Crystal record: BaSr3Mg2As3P (Cm)

This crystal was modelled from Ba2MgAs2 (Cmc21) by replacing 75% of the Ba by Sr in an ordered pattern, then replacing 25% of the As by P in an ordered pattern.

We optimised the atoms and lattice with plane-wave r2SCAN in our DFT code, keeping the symmetry. We then ran the hybrid HSE06 (VASP) on the result. For comparison we relaxed it with PBEsol (our DFT code) and mBEEF (VASP).

Computing times, on virtual CPUs of a shared AMD EPYC server
Method | k-points | One run
r2SCAN (our DFT code) | 6×3×6 | 2.4 min on 1 CPU
PBEsol (our DFT code) | 6×3×6 | 76 s on 1 CPU
mBEEF (VASP) | 6×3×6 | not given
HSE06 (VASP) | 3×2×3 | not given
One run is the wall time to compute the 10-atom cell from scratch, at fixed geometry with those k-points, plus any analysis of its bands, orbitals and charges, which differs between methods.

The formation energy's elemental references include orthorhombic P. mBEEF is a meta-GGA that was fitted to molecules, solids and adsorption together. mBEEF typically makes a semiconductor's gap 0.5 eV too narrow.

Property | Method and value
Band gap (eV) | r2SCAN gives 1.44, HSE06 gives 1.72, PBEsol gives 1.01, mBEEF gives 1.65
Formation energy (eV/atom) | r2SCAN gives −1.253, PBEsol gives −1.057, mBEEF gives −1.194
Volume per atom (Å³) | r2SCAN gives 29.38, PBEsol gives 28.48, mBEEF gives 29.48
Mean static permittivity | r2SCAN gives 14.5
Harmonic-mean electron mass (m_e) | r2SCAN gives 0.423
Harmonic-mean hole mass (m_e) | r2SCAN gives 0.51, PBEsol gives 0.40
Mean electronic permittivity | r2SCAN gives 7.50

In r2SCAN the valence edge is mainly As p.

At 0 K, r2SCAN finds no imaginary vibration at the zone centre.

The crystal is monoclinic (Cm). Its primitive cell in POSCAR format:
BaSr3Mg2As3P
1.0
0 -4.4296 0
-8.0108 0 -0.0326
-0.1334 -2.2148 -8.2811
Mg P As Ba Sr
2 1 3 1 3
Direct
0.4039 0.6445 0.1922
0.5961 0.1424 0.8077
0.1723 0.2154 0.6555
0.8254 0.7197 0.3492
0.4391 0.2929 0.1217
0.5578 0.8095 0.8845
0.047 0.4984 0.906
0.9586 0.9969 0.0828
0.2046 0.8492 0.5908
0.7952 0.3339 0.4096